Crystal record: ScAlO3 (I4/mcm)

The starting structure is that of LaAlO3 (I4/mcm), with La replaced by Sc.

Method
PBEsol: plane-wave DFT (VASP), gave the structure
SevenNet-l3i5: machine-learned potential, relaxed for itself
r2SCAN: meta-GGA DFT (VASP), at the PBEsol geometry

Computing times, on virtual CPUs of a shared server
Method | k-points | One run
PBEsol (VASP) | 7×7×7 | 3.5 min on 1 CPU
r2SCAN (VASP) | 7×7×7 | 11 min on 1 CPU
SevenNet-l3i5 | n/a | 1.4 s on 1 CPU
One run is the wall time to compute the 10-atom cell from scratch, at fixed geometry with those k-points, plus any analysis of its bands, orbitals and charges, which differs between methods.

A machine-learned potential finds that this structure, once disturbed, distorts and gains at least 179 meV per atom.

Structure
The crystal is tetragonal (I4/mcm). Its primitive cell in extended XYZ format, in Å:
10
Lattice="-2.5522 2.5522 3.5824 2.5522 -2.5522 3.5824 2.5522 2.5522 -3.5824" pbc="T T T"
O -0.882 1.671 3.582
O 3.434 0.882 0
O 0.882 1.671 0
O 1.671 0.882 3.582
O 0 0 5.374
O 0 0 1.791
Al 0 0 0
Al 0 0 3.582
Sc 0 2.552 1.791
Sc 2.552 0 1.791

Sc has 4 O at 2.18 Å; Al has 6 O at 1.79 to 1.89 Å.

Properties
Property | Method and value
Band gap (eV) | PBEsol gives 2.73, r2SCAN gives 3.19
Formation energy (eV/atom) | PBEsol gives −3.213, SevenNet-l3i5 gives −3.074
Volume per atom (Å³) | PBEsol gives 9.33, SevenNet-l3i5 gives 9.61
Harmonic-mean electron mass (m_e) | PBEsol gives 1.185

In PBEsol the gap is direct; the valence edge is mainly O p; the conduction edge is mainly Sc d.

Stability
At 0 K, SevenNet-l3i5 finds it unstable, with imaginary vibration at the zone centre (down to 294i cm⁻¹).